Monoclinic Cu2In2SO3 from first principles

Cu2In2SO3 was built from CuInO2 (R-3m) by replacing 25% of the O by S in an ordered pattern.

How was it computed?
Structure relaxed by r2SCAN in our DFT code. Also run on that structure: the hybrid DD-r2SCANH (our DFT code). Relaxed separately: PBEsol (our DFT code).

Computing times, on virtual CPUs of a shared AMD EPYC server
Method | k-points | One run
r2SCAN (our DFT code) | 8×4×8 | 1.7 min on 1 CPU
PBEsol (our DFT code) | 8×4×8 | 68 s on 1 CPU
DD-r2SCANH (our DFT code) | 4×3×4 | 1.7 min on 1 CPU
RPA@r2SCAN (VASP) | n/a | not given
One run is the wall time to compute the 8-atom cell from scratch, at fixed geometry with those k-points, plus any analysis of its bands, orbitals and charges, which differs between methods. One run of DD-r2SCANH (our DFT code) leaves out the run for its permittivity. The RPA's time for a cell covers about twenty starts of its program, on the primitive cell and several k-meshes, which count as one run.

The formation energy's elemental references include the S8 molecule. DD-r2SCANH is a dielectric-dependent global hybrid on r2SCAN, whose share of exact exchange is 1/ε∞. By the cell's electronic permittivity in r2SCAN, 1/ε∞ is 15.6%.

What does the calculation predict?
Band gap (eV): r2SCAN gives 0.48, DD-r2SCANH gives 1.54, PBEsol gives 0.18
Formation energy (eV/atom): r2SCAN gives −1.049, PBEsol gives −0.896
Volume per atom (Å³): r2SCAN gives 14.67, PBEsol gives 14.47
Bulk modulus (GPa): PBEsol gives 85
Harmonic-mean electron mass (m_e): r2SCAN gives 0.444
Harmonic-mean hole mass (m_e): r2SCAN gives 1.54

In r2SCAN the gap is indirect; the valence edge is mainly Cu d and O p. The hybrid HSE06 in our DFT code has no result, as it relaxes the crystal to another structure.

What is known of its stability?
At 0 K, r2SCAN finds no imaginary vibration at the zone centre. Its r2SCAN energy of mixing from CuInO2 and CuInS2 in the R-3m structure is +85 meV/atom. The RPA's numerical error is about 5 meV per atom in a crystal with a clear gap and 15 in one without, or at times three times that, so it doesn't resolve smaller differences. In RPA@r2SCAN (VASP), at the r2SCAN geometry, this crystal's formation energy from the elements is −1.098 eV/atom, and its energy of mixing from CuInO2 and CuInS2 in the R-3m structure is 96.2 meV/atom.

Where are the atoms?
data_Cu2In2SO3
_symmetry_space_group_name_H-M 'Cm'
_symmetry_Int_Tables_number 8
_cell_length_a 11.684
_cell_length_b 3.445
_cell_length_c 5.833
_cell_angle_alpha 90
_cell_angle_beta 90.83
_cell_angle_gamma 90
loop_
_atom_site_label
_atom_site_fract_x
_atom_site_fract_y
_atom_site_fract_z
S1 0.1233 0 0.8693
O1 0.666 0 0.4132
O2 0.3555 0 0.5616
O3 0.8338 0 0.0844
Cu1 0.9931 0 0.1221
Cu2 0.5102 0 0.4759
In1 0.7726 0 0.7302
In2 0.2455 0 0.2432